Relaxed structures: Ba2YAuO6

The Y and Au atoms of Ba2YAuO6 were arranged in different patterns on the sites that they share. All patterns used one cell of 20 atoms with 4 of these sites, and the atoms and the lattice relaxed.

Ba2YAuO6 (Fm-3m), relaxed in PBEsol:
{"group": "Fm-3m", "cell": {"a": 8.331}, "sites": [["Au", "4b", 0, 0, 0.5], ["Ba", "8c", 0.25, 0.25, 0.25], ["O", "24e", 0, 0, 0.2617], ["Y", "4a", 0, 0, 0]]}

Ba2YAuO6 (Fm-3m), relaxed in r2SCAN+D3(BJ)-ATM:
{"group": "Fm-3m", "cell": {"a": 8.369}, "sites": [["Au", "4b", 0, 0, 0.5], ["Ba", "8c", 0.25, 0.25, 0.25], ["O", "24e", 0, 0, 0.2621], ["Y", "4a", 0, 0, 0]]}

Ba2YAuO6 (P4/mmm), P4/mmm order with 67% unlike pairs, relaxed in r2SCAN:
{"group": "P4/mmm", "cell": {"a": 5.925, "c": 4.303}, "sites": [["Au", "1c", 0.5, 0.5, 0], ["Ba", "2e", 0, 0.5, 0.5], ["O", "1b", 0, 0, 0.5], ["O", "1d", 0.5, 0.5, 0.5], ["O", "4j", 0.2637, 0.2637, 0], ["Y", "1a", 0, 0, 0]]}

Ba2YAuO6 (P4/mmm), P4/mmm order with 67% unlike pairs, relaxed in PBEsol:
{"group": "P4/mmm", "cell": {"a": 5.869, "c": 4.304}, "sites": [["Au", "1c", 0.5, 0.5, 0], ["Ba", "2e", 0, 0.5, 0.5], ["O", "1b", 0, 0, 0.5], ["O", "1d", 0.5, 0.5, 0.5], ["O", "4j", 0.2631, 0.2631, 0], ["Y", "1a", 0, 0, 0]]}

Ba2YAuO6 (P4/mmm), P4/mmm order with 67% unlike pairs, relaxed in r2SCAN+D3(BJ)-ATM:
{"group": "P4/mmm", "cell": {"a": 5.913, "c": 4.283}, "sites": [["Au", "1c", 0.5, 0.5, 0], ["Ba", "2e", 0, 0.5, 0.5], ["O", "1b", 0, 0, 0.5], ["O", "1d", 0.5, 0.5, 0.5], ["O", "4j", 0.2636, 0.2636, 0], ["Y", "1a", 0, 0, 0]]}

Ba2YAuO6 (P4/mmm), P4/mmm order with 33% unlike pairs, relaxed in r2SCAN:
{"group": "P4/mmm", "cell": {"a": 4.29, "c": 8.386}, "sites": [["Au", "1a", 0, 0, 0], ["Ba", "2h", 0.5, 0.5, 0.2393], ["O", "2e", 0, 0.5, 0.5], ["O", "2f", 0, 0.5, 0], ["O", "2g", 0, 0, 0.2336], ["Y", "1b", 0, 0, 0.5]]}

Ba2YAuO6 (P4/mmm), P4/mmm order with 33% unlike pairs, relaxed in PBEsol:
{"group": "P4/mmm", "cell": {"a": 4.261, "c": 8.317}, "sites": [["Au", "1a", 0, 0, 0], ["Ba", "2h", 0.5, 0.5, 0.2394], ["O", "2e", 0, 0.5, 0.5], ["O", "2f", 0, 0.5, 0], ["O", "2g", 0, 0, 0.2344], ["Y", "1b", 0, 0, 0.5]]}

Ba2YAuO6 (P4/mmm), P4/mmm order with 33% unlike pairs, relaxed in r2SCAN+D3(BJ)-ATM:
{"group": "P4/mmm", "cell": {"a": 4.278, "c": 8.363}, "sites": [["Au", "1a", 0, 0, 0], ["Ba", "2h", 0.5, 0.5, 0.2391], ["O", "2e", 0, 0.5, 0.5], ["O", "2f", 0, 0.5, 0], ["O", "2g", 0, 0, 0.2339], ["Y", "1b", 0, 0, 0.5]]}
